Relaxed structures: Ge3N4

In Ge3N4, one Ge atom in 12 was replaced by Hf or Bi. All runs used one cell of 28 atoms, in which the atoms and the lattice relaxed.

Hf substituting for Ge in Ge3N4 (I-43d), 1 in 12, relaxed in PBEsol (GPAW):
{"group": "P-4", "cell": {"a": 6.896, "c": 6.897}, "sites": [["Ge", "1d", 0.5, 0.5, 0.5], ["Ge", "2g", 0, 0.5, 0.7557], ["Ge", "4h", 0.1239, 0.2548, 0.3827], ["Ge", "4h", 0.2505, 0.6139, 0.1291], ["Hf", "1a", 0, 0, 0], ["N", "4h", 0.024, 0.7542, 0.1591], ["N", "4h", 0.0253, 0.7284, 0.6089], ["N", "4h", 0.2288, 0.4713, 0.8995], ["N", "4h", 0.2777, 0.4726, 0.3555]]}

Bi substituting for Ge in Ge3N4 (I-43d), 1 in 12, spin-polarized, relaxed in PBEsol (GPAW):
{"group": "P-4", "cell": {"a": 6.897, "c": 7.013}, "sites": [["Bi", "1a", 0, 0, 0], ["Ge", "1d", 0.5, 0.5, 0.5], ["Ge", "2g", 0, 0.5, 0.7587], ["Ge", "4h", 0.1243, 0.2555, 0.3879], ["Ge", "4h", 0.2518, 0.6061, 0.1311], ["N", "4h", 0.0211, 0.7354, 0.1672], ["N", "4h", 0.0245, 0.7289, 0.6116], ["N", "4h", 0.2304, 0.4692, 0.9003], ["N", "4h", 0.2801, 0.4705, 0.3567]]}
